Relaxed structures: MgWO4

Biaxial strain was applied to MgWO4 in the (100) plane. Positive strain is tensile. Indices refer to the conventional cell of the ordered crystal (P2/c). The atoms and the rest of the lattice relaxed, so that the only stress is the imposed one.

MgWO4 (P2/c), relaxed in r2SCAN (VASP):
{"group": "P2/c", "cell": {"a": 4.675, "b": 5.679, "c": 4.924, "beta": 90.53}, "sites": [["Mg", "2f", 0.5, 0.3294, 0.25], ["O", "4g", 0.2167, 0.1077, 0.4353], ["O", "4g", 0.2579, 0.3777, 0.9005], ["W", "2e", 0, 0.1822, 0.75]]}

MgWO4 (P2/c), relaxed in AM05 (SIESTA):
{"group": "P2/c", "cell": {"a": 4.725, "b": 5.717, "c": 4.95, "beta": 90.75}, "sites": [["Mg", "2f", 0.5, 0.3257, 0.25], ["O", "4g", 0.2146, 0.105, 0.4373], ["O", "4g", 0.2572, 0.3771, 0.8987], ["W", "2e", 0, 0.1808, 0.75]]}

MgWO4 (P2/c), -0.8% biaxial strain in the (100) plane, relaxed in PBEsol (VASP):
{"group": "P2/c", "cell": {"a": 4.725, "b": 5.636, "c": 4.893, "beta": 90.52}, "sites": [["Mg", "2f", 0.5, 0.3285, 0.25], ["O", "4g", 0.2156, 0.1067, 0.4336], ["O", "4g", 0.2585, 0.3795, 0.9007], ["W", "2e", 0, 0.1825, 0.75]]}

MgWO4 (P2/c), -0.8% biaxial strain in the (100) plane, relaxed in r2SCAN (VASP):
{"group": "P2/c", "cell": {"a": 4.709, "b": 5.633, "c": 4.884, "beta": 90.47}, "sites": [["Mg", "2f", 0.5, 0.3279, 0.25], ["O", "4g", 0.2161, 0.1073, 0.4345], ["O", "4g", 0.2578, 0.3796, 0.9012], ["W", "2e", 0, 0.1842, 0.75]]}

MgWO4 (P2/c), -0.8% biaxial strain in the (100) plane, relaxed in AM05 (SIESTA):
{"group": "P2/c", "cell": {"a": 4.76, "b": 5.672, "c": 4.91, "beta": 90.71}, "sites": [["Mg", "2f", 0.5, 0.324, 0.25], ["O", "4g", 0.214, 0.1045, 0.4366], ["O", "4g", 0.257, 0.3791, 0.8995], ["W", "2e", 0, 0.183, 0.75]]}

MgWO4 (P2/c), +0.8% biaxial strain in the (100) plane, relaxed in PBEsol (VASP):
{"group": "P2/c", "cell": {"a": 4.655, "b": 5.727, "c": 4.972, "beta": 90.65}, "sites": [["Mg", "2f", 0.5, 0.3316, 0.25], ["O", "4g", 0.2167, 0.1076, 0.435], ["O", "4g", 0.2588, 0.3756, 0.8993], ["W", "2e", 0, 0.1782, 0.75]]}

MgWO4 (P2/c), +0.8% biaxial strain in the (100) plane, relaxed in r2SCAN (VASP):
{"group": "P2/c", "cell": {"a": 4.642, "b": 5.724, "c": 4.963, "beta": 90.59}, "sites": [["Mg", "2f", 0.5, 0.3307, 0.25], ["O", "4g", 0.2172, 0.1081, 0.436], ["O", "4g", 0.258, 0.3759, 0.8998], ["W", "2e", 0, 0.1803, 0.75]]}

MgWO4 (P2/c), +0.8% biaxial strain in the (100) plane, relaxed in AM05 (SIESTA):
{"group": "P2/c", "cell": {"a": 4.69, "b": 5.764, "c": 4.99, "beta": 90.8}, "sites": [["Mg", "2f", 0.5, 0.3273, 0.25], ["O", "4g", 0.2151, 0.1054, 0.438], ["O", "4g", 0.2573, 0.3751, 0.898], ["W", "2e", 0, 0.1788, 0.75]]}

MgWO4 (P2/c), +1.6% biaxial strain in the (100) plane, relaxed in PBEsol (VASP):
{"group": "P2/c", "cell": {"a": 4.621, "b": 5.773, "c": 5.012, "beta": 90.71}, "sites": [["Mg", "2f", 0.5, 0.333, 0.25], ["O", "4g", 0.2172, 0.1079, 0.4357], ["O", "4g", 0.259, 0.3736, 0.8986], ["W", "2e", 0, 0.1763, 0.75]]}

MgWO4 (P2/c), +1.6% biaxial strain in the (100) plane, relaxed in r2SCAN (VASP):
{"group": "P2/c", "cell": {"a": 4.61, "b": 5.77, "c": 5.002, "beta": 90.65}, "sites": [["Mg", "2f", 0.5, 0.3319, 0.25], ["O", "4g", 0.2177, 0.1085, 0.4368], ["O", "4g", 0.2581, 0.374, 0.8992], ["W", "2e", 0, 0.1785, 0.75]]}

MgWO4 (P2/c), +1.6% biaxial strain in the (100) plane, relaxed in AM05 (SIESTA):
{"group": "P2/c", "cell": {"a": 4.657, "b": 5.809, "c": 5.029, "beta": 90.86}, "sites": [["Mg", "2f", 0.5, 0.3287, 0.25], ["O", "4g", 0.2156, 0.1058, 0.4387], ["O", "4g", 0.2575, 0.3732, 0.8974], ["W", "2e", 0, 0.1769, 0.75]]}

MgWO4 (P2/c), +1.6% biaxial strain in the (100) plane, other dimensions held, relaxed in PBEsol (VASP):
{"group": "P2/c", "cell": {"a": 4.689, "b": 5.773, "c": 5.012, "beta": 90.6}, "sites": [["Mg", "2f", 0.5, 0.3312, 0.25], ["O", "4g", 0.2146, 0.1081, 0.4356], ["O", "4g", 0.2582, 0.373, 0.8976], ["W", "2e", 0, 0.1772, 0.75]]}

MgWO4 (P2/c), +1.6% biaxial strain in the (100) plane, other dimensions held, relaxed in r2SCAN (VASP):
{"group": "P2/c", "cell": {"a": 4.675, "b": 5.77, "c": 5.003, "beta": 90.54}, "sites": [["Mg", "2f", 0.5, 0.3301, 0.25], ["O", "4g", 0.2152, 0.1085, 0.4367], ["O", "4g", 0.2573, 0.3734, 0.8983], ["W", "2e", 0, 0.1794, 0.75]]}

MgWO4 (P2/c), +1.6% biaxial strain in the (100) plane, other dimensions held, relaxed in AM05 (SIESTA):
{"group": "P2/c", "cell": {"a": 4.725, "b": 5.809, "c": 5.029, "beta": 90.76}, "sites": [["Mg", "2f", 0.5, 0.3266, 0.25], ["O", "4g", 0.213, 0.1058, 0.4387], ["O", "4g", 0.2566, 0.3725, 0.8966], ["W", "2e", 0, 0.1779, 0.75]]}
